Relaxed structures: Sr2PdLiAs2

A uniaxial stress strained Sr2PdLiAs2 along [010]. Positive strain is tensile. Indices refer to the conventional cell of the ordered crystal (Amm2). On the hexagonal axes of the simpler crystal in which Li and Pd aren't told apart, [010] is of the type <11-20>. The atoms and the rest of the lattice relaxed, so that the only stress is the imposed one.

Sr2PdLiAs2 (P-6m2), relaxed in PBEsol (Quantum ESPRESSO):
{"group": "P-6m2", "cell": {"a": 4.322, "c": 8.516}, "sites": [["As", "1a", 0, 0, 0], ["As", "1d", "1/3", "2/3", 0.5], ["Li", "1b", 0, 0, 0.5], ["Pd", "1c", "1/3", "2/3", 0], ["Sr", "2i", "2/3", "1/3", 0.2535]]}

Sr2PdLiAs2 (P-6m2), -1% uniaxial strain along [010], relaxed in r2SCAN (VASP):
{"group": "Amm2", "cell": {"a": 8.662, "b": 4.308, "c": 7.56}, "sites": [["As", "2a", 0, 0, 0.3336], ["As", "2b", 0.5, 0, 0.6662], ["Li", "2b", 0.5, 0, 0.3338], ["Pd", "2a", 0, 0, 0.6658], ["Sr", "4c", 0.2544, 0, 0.0003]]}

Sr2PdLiAs2 (P-6m2), -1% uniaxial strain along [010], relaxed in PBEsol (Quantum ESPRESSO):
{"group": "Amm2", "cell": {"a": 8.54, "b": 4.279, "c": 7.512}, "sites": [["As", "2a", 0, 0, 0.3338], ["As", "2b", 0.5, 0, 0.666], ["Li", "2b", 0.5, 0, 0.3337], ["Pd", "2a", 0, 0, 0.6657], ["Sr", "4c", 0.2536, 0, 0.0003]]}

Sr2PdLiAs2 (P-6m2), -0.5% uniaxial strain along [010], relaxed in r2SCAN (VASP):
{"group": "Amm2", "cell": {"a": 8.651, "b": 4.33, "c": 7.548}, "sites": [["As", "2a", 0, 0, 0.3335], ["As", "2b", 0.5, 0, 0.6664], ["Li", "2b", 0.5, 0, 0.3334], ["Pd", "2a", 0, 0, 0.6663], ["Sr", "4c", 0.2543, 0, 0.0002]]}

Sr2PdLiAs2 (P-6m2), -0.5% uniaxial strain along [010], relaxed in PBEsol (Quantum ESPRESSO):
{"group": "Amm2", "cell": {"a": 8.528, "b": 4.301, "c": 7.499}, "sites": [["As", "2a", 0, 0, 0.3336], ["As", "2b", 0.5, 0, 0.6664], ["Li", "2b", 0.5, 0, 0.3335], ["Pd", "2a", 0, 0, 0.6662], ["Sr", "4c", 0.2536, 0, 0.0002]]}

Sr2PdLiAs2 (P-6m2), +0.5% uniaxial strain along [010], relaxed in r2SCAN (VASP):
{"group": "Amm2", "cell": {"a": 8.631, "b": 4.373, "c": 7.526}, "sites": [["As", "2a", 0, 0, 0.3333], ["As", "2b", 0.5, 0, 0.6669], ["Li", "2b", 0.5, 0, 0.3331], ["Pd", "2a", 0, 0, 0.6671], ["Sr", "4c", 0.2543, 0, 0.9998]]}

Sr2PdLiAs2 (P-6m2), +0.5% uniaxial strain along [010], relaxed in PBEsol (Quantum ESPRESSO):
{"group": "Amm2", "cell": {"a": 8.505, "b": 4.344, "c": 7.475}, "sites": [["As", "2a", 0, 0, 0.3331], ["As", "2b", 0.5, 0, 0.667], ["Li", "2b", 0.5, 0, 0.3332], ["Pd", "2a", 0, 0, 0.6671], ["Sr", "4c", 0.2534, 0, 0.9998]]}

Sr2PdLiAs2 (P-6m2), +1% uniaxial strain along [010], relaxed in r2SCAN (VASP):
{"group": "Amm2", "cell": {"a": 8.622, "b": 4.395, "c": 7.516}, "sites": [["As", "2a", 0, 0, 0.333], ["As", "2b", 0.5, 0, 0.6671], ["Li", "2b", 0.5, 0, 0.3331], ["Pd", "2a", 0, 0, 0.6674], ["Sr", "4c", 0.2542, 0, 0.9996]]}

Sr2PdLiAs2 (P-6m2), +1% uniaxial strain along [010], relaxed in PBEsol (Quantum ESPRESSO):
{"group": "Amm2", "cell": {"a": 8.495, "b": 4.366, "c": 7.463}, "sites": [["As", "2a", 0, 0, 0.3328], ["As", "2b", 0.5, 0, 0.6672], ["Li", "2b", 0.5, 0, 0.333], ["Pd", "2a", 0, 0, 0.6676], ["Sr", "4c", 0.2533, 0, 0.9997]]}

Sr2PdLiAs2 (P-6m2), +1% uniaxial strain along [010], other dimensions held, relaxed in r2SCAN (VASP):
{"group": "Amm2", "cell": {"a": 8.64, "b": 4.395, "c": 7.537}, "sites": [["As", "2a", 0, 0, 0.333], ["As", "2b", 0.5, 0, 0.6671], ["Li", "2b", 0.5, 0, 0.3333], ["Pd", "2a", 0, 0, 0.6672], ["Sr", "4c", 0.254, 0, 0.9997]]}

Sr2PdLiAs2 (P-6m2), +1% uniaxial strain along [010], other dimensions held, relaxed in PBEsol (Quantum ESPRESSO):
{"group": "Amm2", "cell": {"a": 8.516, "b": 4.366, "c": 7.487}, "sites": [["As", "2a", 0, 0, 0.333], ["As", "2b", 0.5, 0, 0.6671], ["Li", "2b", 0.5, 0, 0.3331], ["Pd", "2a", 0, 0, 0.6673], ["Sr", "4c", 0.2532, 0, 0.9997]]}
